Computed properties of Y2Ru2Ga (Immm)

The starting structure is a calculated one from the Open Quantum Materials Database.

Method
Structure relaxed by r2SCAN in our DFT code. Also run on that structure: PBEsol+SOC (VASP). Relaxed separately: the hybrid HSE06 (our DFT code) and PBEsol (our DFT code).

Computing times, on virtual CPUs of a shared AMD EPYC server
Method | k-points | One run
r2SCAN (our DFT code) | 11×11×11 | 78 s on 1 CPU
r2SCAN (VASP) | 11×11×11 | not given
PBEsol (our DFT code) | 11×11×11 | 52 s on 1 CPU
PBEsol+SOC (VASP) | 11×11×11 | not given
r2SCAN (our DFT code, second run) | 11×11×11 | 56 s on 1 CPU
HISS (our DFT code) | 9×9×9 | 42 s on 8 CPUs
HSE06 (our DFT code) | 9×9×9 | 43 s on 8 CPUs
RPA@r2SCAN (VASP) | n/a | not given
PBEsol+DMFT (w2dynamics) | 10×10×10 | not given
One run is the wall time to compute the 5-atom cell from scratch, at fixed geometry with those k-points, plus any analysis of its bands, orbitals and charges, which differs between methods. The RPA's time for a cell covers about twenty starts of its program, on the primitive cell and several k-meshes, which count as one run. DMFT's k-points and times are for primitive cells, which can have fewer atoms, and one run covers its bands and all the iterations of its loop.

HSE06 tends to make a metal's bands too wide and its moments too large, so a GGA is often nearer to measurement. The density of states is a broadened average over interpolated bands, and can be 20% or more from the value at the Fermi level itself.

Properties
Formation energy (eV/atom): r2SCAN gives −0.516, HSE06 gives −0.571, PBEsol gives −0.453
Volume per atom (Å³): r2SCAN gives 19.98, HSE06 gives 19.89, PBEsol gives 19.46
Bulk modulus (GPa): PBEsol gives 120
Density of states at E_F (states/eV per atom): r2SCAN gives 0.71, HSE06 gives 0.45, PBEsol gives 0.79, PBEsol+SOC gives 0.80
Shear modulus (GPa): PBEsol gives 37
Debye temperature from elasticity (K): PBEsol gives 273
Highest phonon at Γ (cm⁻¹): r2SCAN gives 211, HSE06 gives 212, PBEsol gives 224

It has no band gap in r2SCAN. It has none in HISS or HSE06 either. Dynamical mean-field theory (PBEsol+DMFT in w2dynamics; U = 4.7 eV and J = 0.62 eV on Ru d) describes the paramagnet at 600 K. Such results depend on U and J. The paramagnet is a Fermi liquid. It has a mass enhancement of 1.2 and no large unscreened d moment.

Stability
At 0 K, r2SCAN finds no imaginary vibration at the zone centre. The RPA's numerical error is about 5 meV per atom in a crystal with a clear gap and 15 in one without, or at times three times that, so it doesn't resolve smaller differences. In RPA@r2SCAN (VASP), at the r2SCAN geometry, this crystal's formation energy from the elements is −0.477 eV/atom.

Structure
The crystal is orthorhombic (Immm). Its primitive cell in JSON:
{"lattice_angstrom": [[-2.0744, 2.8473, 4.2286], [2.0744, -2.8473, 4.2286], [2.0744, 2.8473, -4.2286]], "species": ["Ga", "Y", "Y", "Ru", "Ru"], "fractional": [[0.0, 0.5, 0.5], [0.2927, 0.2927, 0.0], [0.7073, 0.7073, 0.0], [0.2782, 0.0, 0.2782], [0.7218, 0.0, 0.7218]]}